Relaxed structures: TaVO4

Biaxial strain was applied to TaVO4 in the (001) plane. Positive strain is tensile. Indices refer to the conventional cell of the ordered crystal (Cmmm). On the tetragonal axes of the simpler crystal in which V and Ta aren't told apart, (001) is of the type {001}. The atoms and the rest of the lattice relaxed, so that the only stress is the imposed one.

TaVO4 (Cmmm), -0.8% biaxial strain in the (001) plane, spin-polarized, relaxed in PBE (VASP):
{"group": "Cmmm", "cell": {"a": 6.564, "b": 6.687, "c": 3.055}, "sites": [["O", "4h", 0.1975, 0, 0.5], ["O", "4i", 0, 0.3043, 0], ["Ta", "2c", 0, 0.5, 0.5], ["V", "2a", 0, 0, 0]]}

TaVO4 (Cmmm), +0.8% biaxial strain in the (001) plane, spin-polarized, relaxed in PBE (VASP):
{"group": "Cmmm", "cell": {"a": 6.67, "b": 6.795, "c": 3.02}, "sites": [["O", "4h", 0.1991, 0, 0.5], ["O", "4i", 0, 0.3046, 0], ["Ta", "2c", 0, 0.5, 0.5], ["V", "2a", 0, 0, 0]]}

TaVO4 (Cmmm), +1.6% biaxial strain in the (001) plane, spin-polarized, relaxed in PBE (VASP):
{"group": "Cmmm", "cell": {"a": 6.723, "b": 6.849, "c": 3.006}, "sites": [["O", "4h", 0.1997, 0, 0.5], ["O", "4i", 0, 0.305, 0], ["Ta", "2c", 0, 0.5, 0.5], ["V", "2a", 0, 0, 0]]}

TaVO4 (Cmmm), +1.6% biaxial strain in the (001) plane, other dimensions held, spin-polarized, relaxed in PBE (VASP):
{"group": "Cmmm", "cell": {"a": 6.723, "b": 6.849, "c": 3.036}, "sites": [["O", "4h", 0.1996, 0, 0.5], ["O", "4i", 0, 0.3064, 0], ["Ta", "2c", 0, 0.5, 0.5], ["V", "2a", 0, 0, 0]]}
